Crystal record: BaZr4O9 (Pmmn)

BaZr4O9 was modelled from BaTi4O9 (Pmmn) by replacing Ti by Zr.

We optimised the atoms and lattice with plane-wave r2SCAN in VASP, keeping the symmetry. We then ran G0W0@PBE (VASP) on the result. For comparison we relaxed it with PBEsol (VASP) and the machine-learned potential CHGNet 0.3.0.

Computing times, on virtual CPUs of a shared Intel Xeon server
Method | k-points | One run
r2SCAN (VASP) | 9×2×5 | 8.1 min on 16 CPUs
PBEsol (VASP) | 9×2×5 | 4.4 min on 16 CPUs
HSE06 (VASP) | 5×1×3 | 58 min on 16 CPUs
G0W0@PBE (VASP) | 3×1×2 | 59 min on 16 CPUs
CHGNet 0.3.0 | n/a | under 1 s on 1 CPU
One run is the wall time to compute the 28-atom cell from scratch, at fixed geometry with those k-points, plus any analysis of its bands, orbitals and charges, which differs between methods.

The G0W0@PBE gap is rough, as its basis and k-mesh aren't fully converged.

The crystal is orthorhombic, Pmmn (No. 59, origin choice 1), with a = 3.997 Å, b = 15.925 Å, c = 6.808 Å. Its sites are O 2b (1/2, 0, 0.161), 4e (0, 0.2429, 0.643), 4e (0, 0.1565, 0.242), 4e (0, 0.3505, 0.067), 4e (0, 0.4024, 0.461); Zr 4e (0, 0.2901, 0.313), 4e (0, 0.3792, 0.772); Ba 2a (0, 0, 0.707). Ba has 4 O at 2.78 Å; Zr has 6 O at 1.93 to 2.37 Å.

At 0 K, CHGNet 0.3.0 finds it unstable against strain.

Method | Band gap (eV) | Formation energy (eV/atom) | Volume per atom (Å³)
r2SCAN | 4.96 | −3.648 | 15.48
G0W0@PBE | 5.67 | n/a | n/a
PBEsol | 4.42 | −3.411 | 15.40
CHGNet 0.3.0 | n/a | n/a | 15.93

In r2SCAN the gap is indirect; the valence edge is mainly O p; the conduction edge is mainly Zr d and Ba d.